Computed properties of Ca2NiWO6 (I4/m)

This crystal was derived from Sr2NiWO6 (I4/m) by replacing Sr by Ca.

Structure relaxed by r2SCAN in the program VASP. Also run on that structure: mBJ (VASP). Relaxed separately: PBE (VASP).

Computing times, on virtual CPUs of a shared server
Method | k-points | One run
r2SCAN (VASP) | 6×6×6 | 2 min on 16 CPUs
PBE (VASP) | 6×6×6 | 2.9 min on 2 CPUs
mBJ (VASP) | 6×6×6 | 12 min on 2 CPUs
One run is the wall time to compute the 10-atom cell from scratch, at fixed geometry with those k-points, plus any analysis of its bands, orbitals and charges, which differs between methods.

A machine-learned potential finds that this structure, once disturbed, distorts and gains at least 37 meV per atom. Spin-orbit coupling is left out of the properties listed below, though the crystal holds W. Bulk Ca2NiWO6 was computed with parallel spins. At its relaxed geometry under PBE, one antiparallel start ends within 15 meV per magnetic atom, so the true order is left open.

Property | r2SCAN | mBJ | PBE
Band gap (eV) | 1.88 | 2.95 | 0.72
Formation energy (eV/atom) | −2.620 | n/a | −2.299
Spin moment per atom (μB) | 0.20 | 0.20 | 0.20
Volume per atom (Å³) | 11.52 | n/a | 11.80
Harmonic-mean electron mass (m_e) | n/a | 1.387 | n/a
Harmonic-mean hole mass (m_e) | n/a | n/a | 0.74

In r2SCAN the valence edge is mainly O p and Ni d; the conduction edge is mainly Ni d and W d.

At 0 K, the machine-learned potential MACE-MPA-0 finds it unstable, with imaginary vibration at the zone centre (down to 141i cm⁻¹).

The crystal is tetragonal (I4/m). Its primitive cell in extended XYZ format, in Å:
10
Lattice="-2.7094 2.7094 3.9234 2.7094 -2.7094 3.9234 2.7094 2.7094 -3.9234" pbc="T T T"
O 1.743 1.051 0
O 1.659 -0.966 3.923
O 0.966 1.659 3.923
O 1.051 3.676 0
O 0 0 2.007
O 0 0 5.84
Ni 0 0 0
Ca 0 2.709 1.962
Ca 2.709 0 1.962
W 0 0 3.923